Relaxed structures: BaCaAuSb

In BaCaAuSb, every Sb atom was replaced by P or As. Each began in the structure of BaCaAuSb, and the atoms and the lattice relaxed within its symmetry.

BaCaAuSb (F-43m), relaxed in WC (GPAW):
{"group": "F-43m", "cell": {"a": 7.807}, "sites": [["Au", "4c", 0.25, 0.25, 0.25], ["Ba", "4a", 0, 0, 0], ["Ca", "4b", 0, 0, 0.5], ["Sb", "4d", 0.25, 0.25, 0.75]]}

BaCaAuSb (F-43m), relaxed in SCAN (GPAW):
{"group": "F-43m", "cell": {"a": 7.889}, "sites": [["Au", "4c", 0.25, 0.25, 0.25], ["Ba", "4a", 0, 0, 0], ["Ca", "4b", 0, 0, 0.5], ["Sb", "4d", 0.25, 0.25, 0.75]]}

BaCaAuSb (F-43m), relaxed in TM (VASP):
{"group": "F-43m", "cell": {"a": 7.82}, "sites": [["Au", "4c", 0.25, 0.25, 0.25], ["Ba", "4a", 0, 0, 0], ["Ca", "4b", 0, 0, 0.5], ["Sb", "4d", 0.25, 0.25, 0.75]]}

BaCaAuP (F-43m), relaxed in PBEsol (Quantum ESPRESSO):
{"group": "F-43m", "cell": {"a": 7.444}, "sites": [["Au", "4c", 0.25, 0.25, 0.25], ["Ba", "4a", 0, 0, 0], ["Ca", "4b", 0, 0, 0.5], ["P", "4d", 0.25, 0.25, 0.75]]}

BaCaAuP (F-43m), relaxed in WC (GPAW):
{"group": "F-43m", "cell": {"a": 7.462}, "sites": [["Au", "4c", 0.25, 0.25, 0.25], ["Ba", "4a", 0, 0, 0], ["Ca", "4b", 0, 0, 0.5], ["P", "4d", 0.25, 0.25, 0.75]]}

BaCaAuP (F-43m), relaxed in SCAN (GPAW):
{"group": "F-43m", "cell": {"a": 7.552}, "sites": [["Au", "4c", 0.25, 0.25, 0.25], ["Ba", "4a", 0, 0, 0], ["Ca", "4b", 0, 0, 0.5], ["P", "4d", 0.25, 0.25, 0.75]]}

BaCaAuP (F-43m), relaxed in TM (VASP):
{"group": "F-43m", "cell": {"a": 7.473}, "sites": [["Au", "4c", 0.25, 0.25, 0.25], ["Ba", "4a", 0, 0, 0], ["Ca", "4b", 0, 0, 0.5], ["P", "4d", 0.25, 0.25, 0.75]]}

BaCaAuAs (F-43m), relaxed in WC (GPAW):
{"group": "F-43m", "cell": {"a": 7.56}, "sites": [["As", "4d", 0.25, 0.25, 0.75], ["Au", "4c", 0.25, 0.25, 0.25], ["Ba", "4a", 0, 0, 0], ["Ca", "4b", 0, 0, 0.5]]}

BaCaAuAs (F-43m), relaxed in SCAN (GPAW):
{"group": "F-43m", "cell": {"a": 7.646}, "sites": [["As", "4d", 0.25, 0.25, 0.75], ["Au", "4c", 0.25, 0.25, 0.25], ["Ba", "4a", 0, 0, 0], ["Ca", "4b", 0, 0, 0.5]]}

BaCaAuAs (F-43m), relaxed in TM (VASP):
{"group": "F-43m", "cell": {"a": 7.57}, "sites": [["As", "4d", 0.25, 0.25, 0.75], ["Au", "4c", 0.25, 0.25, 0.25], ["Ba", "4a", 0, 0, 0], ["Ca", "4b", 0, 0, 0.5]]}

BaCaAuAs (F-43m), held on the lattice of BaCaAuSb, relaxed in WC (GPAW):
{"group": "F-43m", "cell": {"a": 7.807}, "sites": [["As", "4d", 0.25, 0.25, 0.75], ["Au", "4c", 0.25, 0.25, 0.25], ["Ba", "4a", 0, 0, 0], ["Ca", "4b", 0, 0, 0.5]]}

BaCaAuAs (F-43m), held on the lattice of BaCaAuSb, relaxed in SCAN (GPAW):
{"group": "F-43m", "cell": {"a": 7.889}, "sites": [["As", "4d", 0.25, 0.25, 0.75], ["Au", "4c", 0.25, 0.25, 0.25], ["Ba", "4a", 0, 0, 0], ["Ca", "4b", 0, 0, 0.5]]}

BaCaAuAs (F-43m), held on the lattice of BaCaAuSb, relaxed in TM (VASP):
{"group": "F-43m", "cell": {"a": 7.821}, "sites": [["As", "4d", 0.25, 0.25, 0.75], ["Au", "4c", 0.25, 0.25, 0.25], ["Ba", "4a", 0, 0, 0], ["Ca", "4b", 0, 0, 0.5]]}
